Relaxed structures: NaMgBN2

In NaMgBN2, a fraction x of the Mg atoms was replaced by Zn. Every composition used one cell of 10 atoms with 2 of these sites, and the atoms and the lattice relaxed.

NaMgBN2 (started in I-4m2), relaxed in TM (VASP):
{"group": "F222", "cell": {"a": 5.765, "b": 5.768, "c": 8.844}, "sites": [["B", "4d", 0.25, 0.25, 0.75], ["Mg", "4b", 0, 0, 0.5], ["N", "8h", 0.25, 0.25, 0.5979], ["Na", "4a", 0, 0, 0]]}

NaMgBN2 (I-4m2), relaxed in WC (SIESTA):
{"group": "I-4m2", "cell": {"a": 4.138, "c": 8.811}, "sites": [["B", "2c", 0, 0.5, 0.25], ["Mg", "2b", 0, 0, 0.5], ["N", "4f", 0, 0.5, 0.0949], ["Na", "2a", 0, 0, 0]]}

Na2MgZnB2N4 (C222), unstable to distortion according to a learned potential, relaxed in PBEsol (our DFT code):
{"group": "C222", "cell": {"a": 5.692, "b": 8.91, "c": 5.693}, "sites": [["B", "4k", 0.25, 0.25, 0.2427], ["Mg", "2d", 0, 0, 0.5], ["N", "8l", 0.2464, 0.4009, 0.2461], ["Na", "2a", 0, 0, 0], ["Na", "2c", 0, 0.5, 0.5], ["Zn", "2b", 0, 0.5, 0]]}

Na2MgZnB2N4 (C222), unstable to distortion according to a learned potential, relaxed in TM (VASP):
{"group": "C222", "cell": {"a": 5.677, "b": 8.943, "c": 5.694}, "sites": [["B", "4k", 0.25, 0.25, 0.2445], ["Mg", "2d", 0, 0, 0.5], ["N", "8l", 0.2489, 0.4003, 0.2485], ["Na", "2a", 0, 0, 0], ["Na", "2c", 0, 0.5, 0.5], ["Zn", "2b", 0, 0.5, 0]]}

Na2MgZnB2N4 (C222), unstable to distortion according to a learned potential, relaxed in WC (SIESTA):
{"group": "C222", "cell": {"a": 5.743, "b": 8.891, "c": 5.743}, "sites": [["B", "4k", 0.25, 0.25, 0.2415], ["Mg", "2d", 0, 0, 0.5], ["N", "8l", 0.2459, 0.4035, 0.2456], ["Na", "2a", 0, 0, 0], ["Na", "2c", 0, 0.5, 0.5], ["Zn", "2b", 0, 0.5, 0]]}

NaZnBN2 (I-4m2), relaxed in r2SCAN (our DFT code):
{"group": "I-4m2", "cell": {"a": 3.96, "c": 9.005}, "sites": [["B", "2c", 0, 0.5, 0.25], ["N", "4f", 0, 0.5, 0.1014], ["Na", "2a", 0, 0, 0], ["Zn", "2b", 0, 0, 0.5]]}

NaZnBN2 (I-4m2), relaxed in PBEsol (our DFT code):
{"group": "I-4m2", "cell": {"a": 3.954, "c": 9.004}, "sites": [["B", "2c", 0, 0.5, 0.25], ["N", "4f", 0, 0.5, 0.1008], ["Na", "2a", 0, 0, 0], ["Zn", "2b", 0, 0, 0.5]]}
